Relaxed structures: TaW3Si3Ge

In TaW3Si3Ge, a fraction x of the Ta atoms was replaced by Nb. Every composition used one cell of 16 atoms with 2 of these sites, and the atoms and the lattice relaxed.

NbW3Si3Ge (Pmm2), relaxed in PBEsol (VASP):
{"group": "Pmm2", "cell": {"a": 2.728, "b": 4.847, "c": 9.06}, "sites": [["Ge", "1a", 0, 0, 0.7992], ["Nb", "1b", 0, 0.5, 0.9458], ["Si", "1a", 0, 0, 0.3014], ["Si", "1d", 0.5, 0.5, 0.2044], ["Si", "1d", 0.5, 0.5, 0.6932], ["W", "1b", 0, 0.5, 0.447], ["W", "1c", 0.5, 0, 0.0616], ["W", "1c", 0.5, 0, 0.5473]]}
